Zr2Sn3S5Se5 (P3m1)

The starting structure is that of SnSe2 (P-3m1), with 2/5 of the Sn replaced by Zr and 1/2 of the Se replaced by S in one ordered arrangement.

How was it computed?
PBE+D3(BJ): plane-wave DFT (GPAW), gave the structure
B3LYP: hybrid DFT (VASP), at the PBE+D3(BJ) geometry
PET-OMat-S+D3(BJ): machine-learned potential, relaxed for itself

Computing times, on virtual CPUs of a shared server
Method | k-points | One run
PBE+D3(BJ) (GPAW) | 8×8×1 | 3.3 min on 4 CPUs
r2SCAN+rVV10 (VASP) | 8×8×1 | not given
B3LYP (VASP) | 4×4×1 | not given
PET-OMat-S+D3(BJ) | n/a | under 1 s on 1 CPU
One run is the wall time to compute the 15-atom cell from scratch, at fixed geometry with those k-points, plus any analysis of its bands, orbitals and charges, which differs between methods.

The formation energy's elemental references include the S8 molecule.

Where are the atoms?
The crystal is trigonal (P3m1). Its primitive cell in fractional coordinates:
a, b, c = 3.726, 3.726, 29.48 Å; α, β, γ = 90°, 90°, 120°
S 0.6667 0.3333 0.1468
S 0.3333 0.6667 0.0522
S 0.6667 0.3333 0.349
S 0.3333 0.6667 0.4451
S 0.3333 0.6667 0.856
Se 0.3333 0.6667 0.2512
Se 0.6667 0.3333 0.5426
Se 0.6667 0.3333 0.7514
Se 0.3333 0.6667 0.6529
Se 0.6667 0.3333 0.95
Zr 0 0 0.0053
Zr 0 0 0.397
Sn 0 0 0.1964
Sn 0 0 0.5977
Sn 0 0 0.8064

What does the calculation predict?
Property | Method and value
Band gap (eV) | PBE+D3(BJ) gives 0.37, B3LYP gives 1.52
Formation energy (eV/atom) | PBE+D3(BJ) gives −0.892, PET-OMat-S+D3(BJ) gives −0.884
Volume per atom (Å³) | PBE+D3(BJ) gives 23.62, PET-OMat-S+D3(BJ) gives 23.85
Bulk modulus (GPa) | PET-OMat-S+D3(BJ) gives 36

In PBE+D3(BJ) the gap is indirect; the valence edge is mainly Se p and S p.

What is known of its stability?
At 0 K, PET-OMat-S+D3(BJ) finds no imaginary vibration in a supercell of 60 atoms.